Relaxed structures: LiBaSb

One point defect at a time was put into LiBaSb: Li vacancy; Sb vacancy; Ba vacancy. The perfect cell has 24 atoms. Its lattice was held, and the atoms relaxed.

LiBaSb (P63/mmc), relaxed in PBEsol (our DFT code):
{"group": "P6_3/mmc", "cell": {"a": 4.877, "c": 8.945}, "sites": [["Ba", "2a", 0, 0, 0], ["Li", "2d", "1/3", "2/3", 0.75], ["Sb", "2c", "1/3", "2/3", 0.25]]}

LiBaSb (P63/mmc), relaxed in GAM (VASP):
{"group": "P6_3/mmc", "cell": {"a": 5.045, "c": 9.24}, "sites": [["Ba", "2a", 0, 0, 0], ["Li", "2c", "1/3", "2/3", 0.25], ["Sb", "2d", "1/3", "2/3", 0.75]]}

A neutral Li vacancy in LiBaSb (P63/mmc), 24-atom cell, relaxed in PBEsol (our DFT code):
{"group": "P-6m2", "cell": {"a": 9.753, "c": 8.945}, "sites": [["Ba", "2i", "2/3", "1/3", 0.2482], ["Ba", "6n", 0.1712, 0.3424, 0.2563], ["Li", "1a", 0, 0, 0], ["Li", "3j", 0, 0.5, 0], ["Li", "3k", 0.3332, 0.1666, 0.5], ["Sb", "1b", 0, 0, 0.5], ["Sb", "1c", "1/3", "2/3", 0], ["Sb", "3j", 0.3313, 0.1656, 0], ["Sb", "3k", 0.5048, 0.0097, 0.5]]}

A neutral Li vacancy in LiBaSb (P63/mmc), 24-atom cell, relaxed in GAM (VASP):
{"group": "P-6m2", "cell": {"a": 10.091, "c": 9.24}, "sites": [["Ba", "2g", 0, 0, 0.2487], ["Ba", "6n", 0.5048, 0.0095, 0.2435], ["Li", "1d", "1/3", "2/3", 0.5], ["Li", "3j", 0.1654, 0.3307, 0], ["Li", "3k", 0.3323, 0.1662, 0.5], ["Sb", "1c", "1/3", "2/3", 0], ["Sb", "1f", "2/3", "1/3", 0.5], ["Sb", "3j", 0.3253, 0.1627, 0], ["Sb", "3k", 0.1676, 0.3353, 0.5]]}

A neutral Sb vacancy in LiBaSb (P63/mmc), 24-atom cell, relaxed in PBEsol (our DFT code):
{"group": "P-6m2", "cell": {"a": 9.753, "c": 8.945}, "sites": [["Ba", "2i", "2/3", "1/3", 0.2521], ["Ba", "6n", 0.1635, 0.327, 0.2541], ["Li", "1a", 0, 0, 0], ["Li", "1d", "1/3", "2/3", 0.5], ["Li", "3j", 0.5028, 0.0056, 0], ["Li", "3k", 0.3353, 0.1677, 0.5], ["Sb", "1b", 0, 0, 0.5], ["Sb", "3j", 0.3311, 0.1655, 0], ["Sb", "3k", 0.0025, 0.5012, 0.5]]}

A neutral Sb vacancy in LiBaSb (P63/mmc), 24-atom cell, relaxed in GAM (VASP):
{"group": "P-6m2", "cell": {"a": 10.091, "c": 9.24}, "sites": [["Ba", "2h", "1/3", "2/3", 0.2484], ["Ba", "6n", 0.3367, 0.1683, 0.2473], ["Li", "1a", 0, 0, 0], ["Li", "1f", "2/3", "1/3", 0.5], ["Li", "3j", 0.0009, 0.5005, 0], ["Li", "3k", 0.1681, 0.3363, 0.5], ["Sb", "1e", "2/3", "1/3", 0], ["Sb", "3j", 0.1652, 0.3303, 0], ["Sb", "3k", 0.5009, 0.0017, 0.5]]}

A neutral Ba vacancy in LiBaSb (P63/mmc), 24-atom cell, spin-polarized, relaxed in PBEsol (our DFT code):
23
Lattice="0 0 8.9445 9.7532 0 0 -4.8766 8.4465 0" pbc="T T T"
Ba -2.354 4.21 0.011
Ba 2.217 4.28 0.109
Ba -0.015 8.249 0.119
Li 3.895 7.917 0.602
Li 4.807 2.782 1.846
Sb 4.828 5.57 2.107
Li -2.628 7.079 2.149
Sb 7.236 1.406 2.195
Sb 2.409 1.404 2.272
Li -0.067 2.678 2.369
Sb -0.185 5.543 2.475
Ba 4.843 0.048 4.53
Ba 7.088 4.136 4.535
Ba 2.493 4.207 4.521
Ba 4.744 8.331 4.499
Li -0.046 5.602 6.425
Sb -0.061 2.83 6.551
Sb -2.448 6.97 6.66
Sb 2.384 7.003 6.816
Sb 4.779 2.761 7.024
Li 7.403 1.31 7.116
Li 2.163 1.249 7.196
Li 4.844 5.776 7.288
